Crystal record: Ru7Pd (Im-3m)

Ru7Pd was derived from Fe7Ni (Im-3m) by replacing Ni by Pd, then replacing Fe by Ru.

Our DFT code relaxed the cell in r2SCAN, with our DFT code's soft PAW datasets, plane waves to 500 eV, Gaussian smearing of 0.1 eV. A copy was also relaxed with the hybrid HSE06 (our DFT code), the machine-learned potential PET-OMat-S and LAK (VASP).

Computing times, on virtual CPUs of a shared AMD EPYC server
Method | k-points | One run
r2SCAN (our DFT code) | 9×9×9 | 34 s on 1 CPU
r2SCAN (VASP) | 9×9×9 | not given
v2-sregTM (VASP) | 9×9×9 | not given
r2SCAN+SOC (VASP) | 9×9×9 | not given
LAK (VASP) | 9×9×9 | not given
HSEsol (our DFT code) | 7×7×7 | 45 s on 6 CPUs
HSE06 (our DFT code) | 7×7×7 | 42 s on 6 CPUs
PET-OMat-S | n/a | under 1 s on 1 CPU
PBEsol+DMFT (w2dynamics) | 12×12×12 | not given
One run is the wall time to compute the 8-atom cell from scratch, at fixed geometry with those k-points, plus any analysis of its bands, orbitals and charges, which differs between methods. DMFT's k-points and times are for primitive cells, which can have fewer atoms, and one run covers its bands and all the iterations of its loop.

A machine-learned potential finds that this structure, once disturbed, distorts and gains at least 519 meV per atom. HSE06 tends to make a metal's bands too wide and its moments too large, so a GGA is often nearer to measurement. The density of states is a broadened average over interpolated bands, and can be 20% or more from the value at the Fermi level itself.

The crystal is cubic (Im-3m). Its primitive cell in POSCAR format:
Ru7Pd
1.0
-3.0402 3.0402 3.0402
3.0402 -3.0402 3.0402
3.0402 3.0402 -3.0402
Ru Pd
7 1
Direct
0 0.5 0.5
0.5 0 0.5
0.5 0.5 0
0.5 0.5 0.5
0.5 0 0
0 0 0.5
0 0.5 0
0 0 0

Property | r2SCAN | HSE06 | PET-OMat-S | LAK
Formation energy (eV/atom) | 0.650 | 0.731 | 0.617 | 0.605
Volume per atom (Å³) | 14.05 | 13.78 | 14.39 | 14.75
Density of states at E_F (states/eV per atom) | 1.90 | 1.25 | n/a | 2.02
Highest phonon at Γ (cm⁻¹) | 237 | 246 | 221 | n/a

It has no band gap in r2SCAN, and the states at the Fermi level are mainly Ru d. It has none in HSEsol or HSE06 either. Dynamical mean-field theory (PBEsol+DMFT in w2dynamics; U = 5.1 eV and J = 0.7 eV on Pd d; U = 4.7 eV and J = 0.62 eV on Ru d) describes the paramagnet at 600 K. Such results depend on U and J. The paramagnet is a Fermi liquid. It has a mass enhancement of 1.6 and no large unscreened d moment.

At 0 K, r2SCAN finds it unstable, with imaginary vibration at the zone centre (down to 265i cm⁻¹). In r2SCAN it is unstable against its elements.